Trigonal Y2PdZnO6 from first principles

Y2PdZnO6 was derived from La2PdZnO6 (R-3) by replacing La by Y.

Method
Our DFT code relaxed the cell in PBEsol, with our DFT code's soft PAW datasets, plane waves to 420 eV, Gaussian smearing of 0.02 eV. A copy was also relaxed with the hybrid HSE06 (VASP) and the machine-learned potential MACE-MPA-0+D3(BJ).

Computing times, on virtual CPUs of a shared AMD EPYC server
Method | k-points | One run
PBEsol (our DFT code) | 6×6×6 | 25 s on 1 CPU
r2SCAN (our DFT code) | 6×6×6 | 26 s on 1 CPU
TASK (VASP) | 6×6×6 | not given
MN12-SX (VASP) | 3×3×3 | not given
HSE06 (VASP) | 3×3×3 | not given
HSE06 (our DFT code) | 3×3×3 | 55 s on 1 CPU
MACE-MPA-0+D3(BJ) | n/a | under 1 s on 1 CPU
PBEsol+DMFT (w2dynamics) | 8×8×8 | not given
One run is the wall time to compute the 10-atom cell from scratch, at fixed geometry with those k-points, plus any analysis of its bands, orbitals and charges, which differs between methods. Semilocal runs correct the energies, forces and stresses of HSE06 (VASP) and HSE06 (our DFT code) for a coarse k-mesh, and a single run's time leaves them out. DMFT's k-points and times are for primitive cells, which can have fewer atoms, and one run covers its bands and all the iterations of its loop.

The HSE06 k-mesh is coarse, which can put its gap about 0.1 eV off.

Structure
data_Y2PdZnO6
_symmetry_space_group_name_H-M 'R-3'
_symmetry_Int_Tables_number 148
_cell_length_a 5.558
_cell_length_b 5.558
_cell_length_c 12.952
_cell_angle_alpha 90
_cell_angle_beta 90
_cell_angle_gamma 120
loop_
_atom_site_label
_atom_site_fract_x
_atom_site_fract_y
_atom_site_fract_z
O1 0.019 0.4056 0.2555
Zn1 0 0 0
Pd1 0 0 0.5
Y1 0 0 0.2665

Y has 6 O at 2.21 to 2.48 Å; Zn has 6 O at 2.06 Å; Pd has 6 O at 1.99 Å.

Properties
Property | PBEsol | HSE06 | MACE-MPA-0+D3(BJ)
Band gap (eV) | 1.68 | 3.37 | n/a
Formation energy (eV/atom) | −2.222 | −2.261 | −2.321
Volume per atom (Å³) | 11.55 | 11.76 | 11.82
Bulk modulus (GPa) | 118 | n/a | n/a
Harmonic-mean electron mass (m_e) | 2.583 | 1.512 | n/a
Harmonic-mean hole mass (m_e) | 1.61 | 1.71 | n/a

In PBEsol the gap is direct; the valence edge is mainly O p and Pd d; the conduction edge is mainly O p and Pd d. RPA@r2SCAN in the program VASP has no result, as it didn't converge within the allowed steps. Dynamical mean-field theory (PBEsol+DMFT in w2dynamics; U = 5.2 eV and J = 0.7 eV on Pd d; a static U of 8 eV on O p) describes the paramagnet at 600 K. Such results depend on U and J, and a gap is typically 0.6 eV off. The paramagnet is an insulator, whose states are 18% Pd d just below the gap and 49% just above. It has a gap of about 2.5 eV and no large unscreened d moment.

Stability
At 0 K, PBEsol finds no imaginary vibration at the zone centre, though MACE-MPA-0+D3(BJ) finds it unstable against strain.